Relaxed structures: MoSTe

One point defect at a time was put into MoSTe: Mo vacancy (next to 6 S); Te vacancy (site 1 of 2); Te interstitial. The perfect cell has 36 atoms. Its lattice was held, and the atoms relaxed.

MoSTe (P-3m1), relaxed in PBE+D3(BJ) (VASP):
{"group": "P-3m1", "cell": {"a": 3.311, "c": 25.828}, "sites": [["Mo", "2d", "1/3", "2/3", 0.1358], ["Mo", "2d", "1/3", "2/3", 0.6148], ["S", "2d", "1/3", "2/3", 0.3265], ["S", "2d", "1/3", "2/3", 0.4437], ["Te", "2d", "1/3", "2/3", 0.7908], ["Te", "2d", "1/3", "2/3", 0.9376]]}

A neutral Mo vacancy (next to 6 S) in MoSTe (P-3m1), 36-atom cell, spin-polarized, relaxed in PBE+D3(BJ) (VASP):
{"group": "P31m", "cell": {"a": 5.735, "c": 25.828}, "sites": [["Mo", "1a", 0, 0, 0.8654], ["Mo", "2b", "1/3", "2/3", 0.3788], ["Mo", "2b", "1/3", "2/3", 0.8654], ["Mo", "3c", 0, 0.6665, 0.1392], ["Mo", "3c", 0, 0.667, 0.6134], ["S", "1a", 0, 0, 0.5541], ["S", "1a", 0, 0, 0.672], ["S", "2b", "1/3", "2/3", 0.5548], ["S", "2b", "1/3", "2/3", 0.6721], ["S", "3c", 0, 0.5944, 0.4418], ["S", "3c", 0, 0.6525, 0.3236], ["Te", "1a", 0, 0, 0.0654], ["Te", "1a", 0, 0, 0.2128], ["Te", "2b", "1/3", "2/3", 0.0655], ["Te", "2b", "1/3", "2/3", 0.2132], ["Te", "3c", 0, 0.6666, 0.9389], ["Te", "3c", 0, 0.6667, 0.7917]]}

A neutral Te vacancy (site 1 of 2) in MoSTe (P-3m1), 36-atom cell, relaxed in PBE+D3(BJ) (VASP):
{"group": "P31m", "cell": {"a": 5.735, "c": 25.828}, "sites": [["Mo", "1a", 0, 0, 0.3853], ["Mo", "1a", 0, 0, 0.8643], ["Mo", "2b", "1/3", "2/3", 0.3853], ["Mo", "2b", "1/3", "2/3", 0.8648], ["Mo", "3c", 0, 0.6667, 0.6151], ["Mo", "3c", 0, 0.6831, 0.1349], ["S", "1a", 0, 0, 0.5566], ["S", "1a", 0, 0, 0.6738], ["S", "2b", "1/3", "2/3", 0.5566], ["S", "2b", "1/3", "2/3", 0.6738], ["S", "3c", 0, 0.6663, 0.3267], ["S", "3c", 0, 0.6667, 0.4439], ["Te", "1a", 0, 0, 0.2107], ["Te", "2b", "1/3", "2/3", 0.0621], ["Te", "2b", "1/3", "2/3", 0.206], ["Te", "3c", 0, 0.6661, 0.7912], ["Te", "3c", 0, 0.6683, 0.9382]]}

A neutral Te interstitial in MoSTe (P-3m1), 36-atom cell, relaxed in PBE+D3(BJ) (VASP) (doubtful: the result may have an error that comes from the set-up or the analysis):
{"group": "P-31m", "cell": {"a": 5.735, "c": 25.828}, "sites": [["Mo", "2e", 0, 0, 0.398], ["Mo", "4h", "1/3", "2/3", 0.3976], ["Mo", "6k", 0, 0.394, 0.8401], ["S", "6k", 0, 0.3311, 0.6604], ["S", "6k", 0, 0.3338, 0.5449], ["Te", "1a", 0, 0, 0], ["Te", "2e", 0, 0, 0.1067], ["Te", "2e", 0, 0, 0.2228], ["Te", "4h", "1/3", "2/3", 0.0798], ["Te", "4h", "1/3", "2/3", 0.2374]]}
